Relaxed structures: TiVCN

A uniaxial stress strained TiVCN along [001]. Positive strain is tensile. Indices refer to the conventional cell of the ordered crystal (P4/mmm). The atoms and the rest of the lattice relaxed, so that the only stress is the imposed one.

TiVCN (P4/mmm), unstable to distortion according to a learned potential, relaxed in PBEsol (VASP):
{"group": "P4/mmm", "cell": {"a": 2.967, "c": 4.135}, "sites": [["C", "1c", 0.5, 0.5, 0], ["N", "1b", 0, 0, 0.5], ["Ti", "1a", 0, 0, 0], ["V", "1d", 0.5, 0.5, 0.5]]}

TiVCN (P4/mmm), +1% uniaxial strain along [001], relaxed in PBEsol (VASP):
{"group": "P4/mmm", "cell": {"a": 2.962, "c": 4.177}, "sites": [["C", "1c", 0.5, 0.5, 0], ["N", "1b", 0, 0, 0.5], ["Ti", "1a", 0, 0, 0], ["V", "1d", 0.5, 0.5, 0.5]]}

TiVCN (P4/mmm), +2% uniaxial strain along [001], relaxed in PBEsol (VASP):
{"group": "P4/mmm", "cell": {"a": 2.958, "c": 4.218}, "sites": [["C", "1c", 0.5, 0.5, 0], ["N", "1b", 0, 0, 0.5], ["Ti", "1a", 0, 0, 0], ["V", "1d", 0.5, 0.5, 0.5]]}

TiVCN (P4/mmm), +3% uniaxial strain along [001], relaxed in PBEsol (VASP):
{"group": "P4/mmm", "cell": {"a": 2.953, "c": 4.259}, "sites": [["C", "1c", 0.5, 0.5, 0], ["N", "1b", 0, 0, 0.5], ["Ti", "1a", 0, 0, 0], ["V", "1d", 0.5, 0.5, 0.5]]}

TiVCN (P4/mmm), +3% uniaxial strain along [001], other dimensions held, relaxed in PBEsol (VASP):
{"group": "P4/mmm", "cell": {"a": 2.967, "c": 4.259}, "sites": [["C", "1c", 0.5, 0.5, 0], ["N", "1b", 0, 0, 0.5], ["Ti", "1a", 0, 0, 0], ["V", "1d", 0.5, 0.5, 0.5]]}
